Hexagonal Ta3W3SiGe2 from first principles

Ta3W3SiGe2 was built from TaMoSi (P-62m) by replacing Mo by W, then replacing 66.7% of the Si by Ge in an ordered pattern.

VASP relaxed the cell in r2SCAN, with PBE PAW potentials (Si, Ge_d, Ta_pv, W_sv), a 500 eV cutoff, Gaussian smearing of 0.1 eV. A copy was also relaxed with the machine-learned potential PET-OMat-S and r2SCAN-L (VASP).

Computing times, on virtual CPUs of a shared AMD EPYC server
Method | k-points | One run
r2SCAN (VASP) | 5×5×9 | not given
r2SCAN (GPAW) | 5×5×9 | 2.1 min on 6 CPUs
r2SCAN-L (VASP) | 5×5×9 | not given
PET-OMat-S | n/a | under 1 s on 1 CPU
One run is the wall time to compute the 9-atom cell from scratch, at fixed geometry with those k-points, plus any analysis of its bands, orbitals and charges, which differs between methods.

r2SCAN-L is an orbital-free form of r2SCAN, which takes the density's Laplacian in place of the kinetic energy density. The density of states is a broadened average over interpolated bands, and can be 20% or more from the value at the Fermi level itself.

The crystal is hexagonal, P-6 (No. 174), with a = 7.006 Å, c = 3.343 Å. Its sites are Ge 1a (0, 0, 0), 1d (1/3, 2/3, 1/2); Si 1f (2/3, 1/3, 1/2); W 3k (0.2668, 0.2620, 1/2); Ta 3j (0.4085, 0.0137, 0).

Method | Formation energy (eV/atom) | Volume per atom (Å³) | Bulk modulus (GPa) | Density of states within 0.4 eV of E_F (states/eV per atom)
r2SCAN | −0.230 | 15.79 | n/a | 0.37
PET-OMat-S | −0.197 | 16.04 | 224 | n/a
r2SCAN-L | −0.164 | 15.91 | n/a | 0.40

It has no band gap in r2SCAN, and the states at the Fermi level are mainly W d and Ta d.

At 0 K, PET-OMat-S finds no imaginary vibration in a supercell of 36 atoms. Its r2SCAN energy of mixing from TaWSi and TaWGe in the P-62m structure is +19 meV/atom.